Relaxed structures: InAl2N2As

In InAl2N2As, one In atom in 5 was replaced by Fe or Zn. All runs used one cell of 30 atoms, in which the atoms and the lattice relaxed.

Fe substituting for In in InAl2N2As (I-4m2), 1 in 5, spin-polarized, relaxed in LDA (Quantum ESPRESSO):
{"group": "I-4", "cell": {"a": 7.599, "c": 15.406}, "sites": [["Al", "4f", 0, 0.5, 0.1064], ["Al", "8g", 0.0943, 0.2054, 0.6093], ["Al", "8g", 0.0976, 0.2045, 0.8911], ["As", "2a", 0, 0, 0], ["As", "8g", 0.1043, 0.7032, 0.4983], ["Fe", "2d", 0, 0.5, 0.75], ["In", "8g", 0.1057, 0.1984, 0.2488], ["N", "4e", 0, 0, 0.3334], ["N", "8g", 0.0944, 0.6873, 0.8305], ["N", "8g", 0.0995, 0.7008, 0.1658]]}

Zn substituting for In in InAl2N2As (I-4m2), 1 in 5, relaxed in LDA (Quantum ESPRESSO):
{"group": "I-4", "cell": {"a": 7.588, "c": 15.479}, "sites": [["Al", "4f", 0, 0.5, 0.1064], ["Al", "8g", 0.0966, 0.2051, 0.6089], ["Al", "8g", 0.0968, 0.2041, 0.8917], ["As", "2a", 0, 0, 0], ["As", "8g", 0.103, 0.7029, 0.4988], ["In", "8g", 0.1053, 0.1985, 0.249], ["N", "4e", 0, 0, 0.3338], ["N", "8g", 0.0961, 0.691, 0.8315], ["N", "8g", 0.0996, 0.7012, 0.1657], ["Zn", "2d", 0, 0.5, 0.75]]}
